Relaxed structures: KZnInCl6

In KZnInCl6, a fraction x of the In atoms was replaced by Sc. Every composition used one cell of 18 atoms with 2 of these sites, and the atoms and the lattice relaxed.

KZnInCl6 (C2), relaxed in HSE06 (VASP):
{"group": "C2", "cell": {"a": 6.504, "b": 11.271, "c": 7.011, "beta": 90.02}, "sites": [["Cl", "4c", 0.1296, 0.5028, 0.2966], ["Cl", "4c", 0.1809, 0.8134, 0.2966], ["Cl", "4c", 0.1894, 0.1839, 0.2965], ["In", "2b", 0, 0.3333, 0.5], ["K", "2a", 0, 0.0001, 0], ["Zn", "2b", 0, 0.6665, 0.5]]}

KZnInCl6 (C2), relaxed in PBEsol (VASP):
{"group": "C2", "cell": {"a": 6.431, "b": 11.14, "c": 6.92, "beta": 90.01}, "sites": [["Cl", "4c", 0.1312, 0.5042, 0.2942], ["Cl", "4c", 0.178, 0.8135, 0.2943], ["Cl", "4c", 0.1907, 0.1823, 0.2942], ["In", "2b", 0, 0.3333, 0.5], ["K", "2a", 0, 0, 0], ["Zn", "2b", 0, 0.6666, 0.5]]}

KZnInCl6 (C2), relaxed in r2SCAN (VASP):
{"group": "C2", "cell": {"a": 6.467, "b": 11.195, "c": 6.917, "beta": 90.01}, "sites": [["Cl", "4c", 0.132, 0.4963, 0.7064], ["Cl", "4c", 0.1786, 0.1858, 0.7064], ["Cl", "4c", 0.1896, 0.8178, 0.7063], ["In", "2b", 0, 0.6667, 0.5], ["K", "2a", 0, 0, 0], ["Zn", "2b", 0, 0.3333, 0.5]]}

K2Zn2ScInCl12 (C2), relaxed in PBEsol (VASP):
{"group": "C2", "cell": {"a": 15.228, "b": 11.105, "c": 6.41, "beta": 114.89}, "sites": [["Cl", "4c", 0.1018, 0.564, 0.7844], ["Cl", "4c", 0.1026, 0.9314, 0.7934], ["Cl", "4c", 0.1026, 0.7508, 0.2295], ["Cl", "4c", 0.1027, 0.2551, 0.7358], ["Cl", "4c", 0.1027, 0.4355, 0.2905], ["Cl", "4c", 0.1034, 0.0632, 0.2816], ["In", "2b", 0, 0.0838, 0.5], ["K", "4c", 0.2493, 0.7501, 0.7448], ["Sc", "2a", 0, 0.5828, 0], ["Zn", "2a", 0, 0.916, 0], ["Zn", "2b", 0, 0.4173, 0.5]]}

K2Zn2ScInCl12 (C2), relaxed in r2SCAN (VASP):
{"group": "C2", "cell": {"a": 15.232, "b": 11.172, "c": 6.453, "beta": 115.05}, "sites": [["Cl", "4c", 0.1024, 0.4357, 0.9203], ["Cl", "4c", 0.103, 0.2487, 0.4745], ["Cl", "4c", 0.1031, 0.0683, 0.9132], ["Cl", "4c", 0.1031, 0.5654, 0.4155], ["Cl", "4c", 0.1032, 0.7458, 0.9698], ["Cl", "4c", 0.1037, 0.9361, 0.4248], ["In", "2a", 0, 0.9164, 0], ["K", "4c", 0.2493, 0.2499, 0.2528], ["Sc", "2b", 0, 0.417, 0.5], ["Zn", "2a", 0, 0.5832, 0], ["Zn", "2b", 0, 0.0835, 0.5]]}

KZnScCl6 (C2), relaxed in HSE06 (VASP):
{"group": "C2", "cell": {"a": 6.474, "b": 11.22, "c": 6.988, "beta": 90.04}, "sites": [["Cl", "4c", 0.1277, 0.501, 0.2971], ["Cl", "4c", 0.1844, 0.8133, 0.2971], ["Cl", "4c", 0.1876, 0.1857, 0.297], ["K", "2a", 0, 0.0001, 0], ["Sc", "2b", 0, 0.3333, 0.5], ["Zn", "2b", 0, 0.6665, 0.5]]}

KZnScCl6 (C2), relaxed in PBEsol (VASP):
{"group": "C2", "cell": {"a": 6.389, "b": 11.067, "c": 6.894, "beta": 90.0}, "sites": [["Cl", "4c", 0.129, 0.5017, 0.2951], ["Cl", "4c", 0.1829, 0.8136, 0.2951], ["Cl", "4c", 0.1881, 0.1847, 0.2951], ["K", "2a", 0, 0, 0], ["Sc", "2b", 0, 0.3333, 0.5], ["Zn", "2b", 0, 0.6666, 0.5]]}

KZnScCl6 (C2), relaxed in r2SCAN (VASP):
{"group": "C2", "cell": {"a": 6.44, "b": 11.148, "c": 6.884, "beta": 90.04}, "sites": [["Cl", "4c", 0.1299, 0.4982, 0.706], ["Cl", "4c", 0.1825, 0.186, 0.706], ["Cl", "4c", 0.1879, 0.8159, 0.706], ["K", "2a", 0, 0.0001, 0], ["Sc", "2b", 0, 0.6667, 0.5], ["Zn", "2b", 0, 0.3331, 0.5]]}
